Crystal record: BaMgAu2As2 (P-3m1)

BaMgAu2As2 was modelled from BaCaAu2As2 (P-3m1) by replacing Ca by Mg.

r2SCAN: meta-GGA DFT (VASP), gave the structure
PBEsol: plane-wave DFT (GPAW), relaxed for itself
PET-OMat-S: machine-learned potential, relaxed for itself

Computing times, on virtual CPUs of a shared Intel Xeon server
Method | k-points | One run
r2SCAN (VASP) | 10×10×5 | not given
r2SCAN (GPAW) | 10×10×5 | 4.8 min on 4 CPUs
PBEsol (GPAW) | 10×10×5 | 2.3 min on 2 CPUs
HSE12s (VASP) | 6×6×3 | not given
HSE06 (VASP) | 10×10×6 | not given
PET-OMat-S | n/a | under 1 s on 1 CPU
One run is the wall time to compute the 6-atom cell from scratch, at fixed geometry with those k-points, plus any analysis of its bands, orbitals and charges, which differs between methods. HSE06 (VASP) takes its exact exchange from every second k-point along each axis.

A machine-learned potential finds that this structure, once disturbed, distorts and gains at least 6 meV per atom.

The crystal is trigonal (P-3m1). Its primitive cell in extended XYZ format, in Å:
6
Lattice="4.4332 0 0 -2.2166 3.8392 0 0 0 8.028" pbc="T T T"
Mg 0 0 4.014
As 0 2.559 5.894
As 2.217 1.28 2.134
Ba 0 0 0
Au 0 2.559 2.591
Au 2.217 1.28 5.437

Formation energy (eV/atom): r2SCAN gives −0.746, PBEsol gives −0.661, PET-OMat-S gives −0.641
Volume per atom (Å³): r2SCAN gives 22.77, PBEsol gives 22.22, PET-OMat-S gives 23.42

It has no band gap in r2SCAN. It has none in HSE06 either.

At 0 K, PET-OMat-S finds it unstable against strain.